Relaxed structures: PbPdF4

In PbPdF4, one Pd atom in 4 was replaced by Fe or Cu. All runs used one cell of 24 atoms, in which the atoms and the lattice relaxed.

PbPdF4 (I4/mcm), relaxed in r2SCAN:
{"group": "I4/mcm", "cell": {"a": 5.897, "c": 10.783}, "sites": [["F", "16l", 0.1686, 0.3314, 0.3699], ["Pb", "4a", 0, 0, 0.25], ["Pd", "4d", 0, 0.5, 0]]}

Fe substituting for Pd in PbPdF4 (I4/mcm), 1 in 4, spin-polarized, relaxed in r2SCAN:
{"group": "Cmmm", "cell": {"a": 8.237, "b": 10.833, "c": 8.371}, "sites": [["F", "8n", 0, 0.1275, 0.1653], ["F", "8n", 0, 0.3708, 0.3314], ["F", "8p", 0.1727, 0.372, 0], ["F", "8q", 0.1697, 0.1303, 0.5], ["Fe", "2a", 0, 0, 0], ["Pb", "8m", 0.25, 0.25, 0.2507], ["Pd", "2b", 0, 0.5, 0], ["Pd", "2c", 0, 0.5, 0.5], ["Pd", "2d", 0, 0, 0.5]]}

Fe substituting for Pd in PbPdF4 (I4/mcm), 1 in 4, spin-polarized, relaxed in PBEsol:
{"group": "Cmmm", "cell": {"a": 8.224, "b": 10.769, "c": 8.354}, "sites": [["F", "8n", 0, 0.1271, 0.1643], ["F", "8n", 0, 0.3705, 0.3318], ["F", "8p", 0.1732, 0.372, 0], ["F", "8q", 0.1692, 0.1309, 0.5], ["Fe", "2a", 0, 0, 0], ["Pb", "8m", 0.25, 0.25, 0.2511], ["Pd", "2b", 0, 0.5, 0], ["Pd", "2c", 0, 0.5, 0.5], ["Pd", "2d", 0, 0, 0.5]]}

Cu substituting for Pd in PbPdF4 (I4/mcm), 1 in 4, spin-polarized, relaxed in r2SCAN:
{"group": "Cmmm", "cell": {"a": 8.223, "b": 10.761, "c": 8.356}, "sites": [["Cu", "2a", 0, 0, 0], ["F", "8n", 0, 0.125, 0.1607], ["F", "8n", 0, 0.3705, 0.3307], ["F", "8p", 0.1744, 0.373, 0], ["F", "8q", 0.17, 0.1309, 0.5], ["Pb", "8m", 0.25, 0.25, 0.2489], ["Pd", "2b", 0, 0.5, 0], ["Pd", "2c", 0, 0.5, 0.5], ["Pd", "2d", 0, 0, 0.5]]}

Cu substituting for Pd in PbPdF4 (I4/mcm), 1 in 4, spin-polarized, relaxed in PBEsol:
{"group": "Cmmm", "cell": {"a": 8.209, "b": 10.691, "c": 8.349}, "sites": [["Cu", "2a", 0, 0, 0], ["F", "8n", 0, 0.1259, 0.1609], ["F", "8n", 0, 0.3704, 0.3313], ["F", "8p", 0.1737, 0.3727, 0], ["F", "8q", 0.1695, 0.131, 0.5], ["Pb", "8m", 0.25, 0.25, 0.249], ["Pd", "2b", 0, 0.5, 0], ["Pd", "2c", 0, 0.5, 0.5], ["Pd", "2d", 0, 0, 0.5]]}
